Relaxed structures: LaVO3

In LaVO3, one V atom in 8 was replaced by Ce or Er. All runs used one cell of 40 atoms, in which the atoms and the lattice relaxed.

LaVO3 (Pnma), spin-polarized, not the ground state, relaxed in HSE06:
{"group": "Pnma", "cell": {"a": 5.492, "b": 7.929, "c": 5.543}, "sites": [["La", "4c", 0.0311, 0.75, 0.4955], ["O", "4c", 0.0162, 0.25, 0.0784], ["O", "8d", 0.2181, 0.043, 0.7195], ["V", "4a", 0, 0, 0]]}

Ce substituting for V in LaVO3 (Pnma), 1 in 8, spin-polarized, not the ground state, relaxed in PBEsol:
40
Lattice="-5.628 -0.0193 -5.5637 5.6035 -0.0042 -5.5388 -0.0104 -7.8794 -0.0167" pbc="T T T"
O 0.185 -2.127 -10.501
O -1.254 -4.342 -9.55
O -1.244 -7.442 -9.358
La 0.263 -5.846 -8.295
La -0.223 -2.012 -8.167
O -3.054 -5.929 -7.916
O 2.764 -5.916 -7.859
O 1.133 -0.281 -7.184
O 1.202 -3.689 -7.123
O -1.595 -3.728 -6.775
O 3.861 -0.482 -6.774
O 3.986 -3.528 -6.744
O -1.679 -0.284 -6.681
O -0.034 -5.918 -5.876
La -2.533 -5.893 -5.563
V -0.017 -3.951 -5.56
La -2.956 -2.089 -5.626
La 2.498 -2.01 -5.556
V -0.012 -0.012 -5.551
La 2.921 -5.814 -5.493
O 0 -1.985 -5.244
O 1.644 -7.619 -4.438
O -4.021 -4.375 -4.375
O -3.896 -7.421 -4.345
O 1.561 -4.175 -4.344
O -1.237 -4.214 -3.996
O -1.168 -7.622 -3.935
O -2.799 -1.987 -3.26
O 3.019 -1.974 -3.203
La 0.188 -5.891 -2.953
V -2.819 -3.949 -2.79
V 2.797 -3.942 -2.778
La -0.298 -2.057 -2.824
V -2.814 -0.01 -2.782
V 2.802 -0.002 -2.769
O 1.209 -0.461 -1.761
O 1.219 -3.561 -1.57
O -0.22 -5.776 -0.618
V -0.005 -3.94 -0.008
Ce 0 0 0

Ce substituting for V in LaVO3 (Pnma), 1 in 8, spin-polarized, not the ground state, relaxed in r2SCAN:
40
Lattice="-5.7071 -0.009 -5.6117 5.6659 -0.0024 -5.5701 -0.0045 -7.9749 -0.008" pbc="T T T"
O 0.156 -2.146 -10.581
O -1.209 -4.401 -9.603
O -1.27 -7.531 -9.411
La 0.279 -5.9 -8.349
La -0.258 -2.035 -8.219
O -3.115 -5.953 -7.942
O 2.774 -6 -7.871
O 1.212 -3.718 -7.199
O 1.132 -0.287 -7.235
O -1.663 -3.767 -6.821
O 3.986 -3.555 -6.787
O 3.899 -0.465 -6.815
O -1.741 -0.324 -6.757
O -0.062 -6.002 -5.917
La -3.011 -2.116 -5.662
La -2.568 -5.958 -5.594
V -0.023 -3.993 -5.595
La 2.523 -2.028 -5.596
V -0.021 -0.006 -5.591
La 2.966 -5.871 -5.528
O 0.017 -1.984 -5.273
O 1.695 -7.662 -4.433
O -3.944 -7.522 -4.375
O -4.032 -4.431 -4.403
O 1.617 -4.219 -4.369
O -1.178 -7.7 -3.954
O -1.258 -4.268 -3.991
O -2.82 -1.986 -3.319
O 3.07 -2.033 -3.248
La 0.213 -5.951 -2.971
V -2.856 -3.992 -2.81
V 2.831 -3.989 -2.789
La -0.324 -2.087 -2.841
V -2.854 -0.004 -2.806
V 2.833 -0.001 -2.785
O 1.224 -0.455 -1.779
O 1.164 -3.585 -1.587
O -0.202 -5.84 -0.609
V -0.002 -3.987 -0.004
Ce 0 0 0
